Relaxed structures: Ge2C

In Ge2C, every Ge atom was replaced by Sn or Pb. Each began in the structure of Ge2C, and the atoms and the lattice relaxed within its symmetry.

Ge2C (Imma), unstable to distortion according to a learned potential, relaxed in PBEsol (VASP):
{"group": "Imma", "cell": {"a": 2.593, "b": 12.379, "c": 5.606}, "sites": [["C", "4e", 0, 0.25, 0.1827], ["Ge", "8h", 0, 0.1094, 0.9717]]}

Sn2C (Imma), held on the lattice of Ge2C, relaxed in PBEsol (VASP):
{"group": "Imma", "cell": {"a": 2.594, "b": 12.379, "c": 5.606}, "sites": [["C", "4e", 0, 0.25, 0.813], ["Sn", "8h", 0, 0.1081, 0.0211]]}
